Computed properties of ZnTl2SiP4 (I-42m)

ZnTl2SiP4 was modelled from ZnGa2SiAs4 (I-42m) by replacing As by P, then replacing Ga by Tl.

Method
We optimised the atoms and lattice with plane-wave HSE06 in our DFT code, keeping the symmetry. For comparison we relaxed it with r2SCAN (our DFT code) and r2SCAN+SOC (our DFT code).

Computing times, on virtual CPUs of a shared AMD EPYC server
Method | k-points | One run
HSE06 (our DFT code) | 7×7×7 | 88 s on 6 CPUs
r2SCAN (our DFT code) | 7×7×7 | 56 s on 1 CPU
r2SCAN+SOC (our DFT code) | 7×7×7 | 2 min on 1 CPU
mTASK (VASP) | 7×7×7 | not given
B3LYP+SOC (our DFT code) | 3×3×3 | 2.9 min on 2 CPUs
One run is the wall time to compute the 8-atom cell from scratch, at fixed geometry with those k-points, plus any analysis of its bands, orbitals and charges, which differs between methods. Semilocal runs correct the energies, forces and stresses of B3LYP+SOC (our DFT code) for a coarse k-mesh, and a single run's time leaves them out.

The formation energy's elemental references include orthorhombic P.

Properties
Band gap (eV): HSE06 gives 1.25, r2SCAN gives 0.80, r2SCAN+SOC gives 0.81
Formation energy (eV/atom): HSE06 gives −0.080, r2SCAN gives −0.088, r2SCAN+SOC gives −0.096
Volume per atom (Å³): HSE06 gives 22.87, r2SCAN gives 22.88, r2SCAN+SOC gives 22.73
Harmonic-mean hole mass (m_e): r2SCAN gives 0.14, r2SCAN+SOC gives 0.15

In HSE06 the gap is direct. Rev-vdW-DF2 in the program VASP disagrees on the band gap, giving 0.30 eV. All-electron PBEsol in the program FLEUR disagrees on the band gap, giving 0.44 eV.

Stability
At 0 K, HSE06 finds no imaginary vibration at the zone centre.

Structure
data_ZnTl2SiP4
_symmetry_space_group_name_H-M 'I-42m'
_symmetry_Int_Tables_number 121
_cell_length_a 5.689
_cell_length_b 5.689
_cell_length_c 11.308
_cell_angle_alpha 90
_cell_angle_beta 90
_cell_angle_gamma 90
loop_
_atom_site_label
_atom_site_fract_x
_atom_site_fract_y
_atom_site_fract_z
Si1 0 0 0.5
Zn1 0 0 0
Tl1 0 0.5 0.25
P1 0.2624 0.2624 0.1082

Tl has 4 P at 2.57 Å; Zn has 4 P at 2.44 Å; Si has 4 P at 2.27 Å.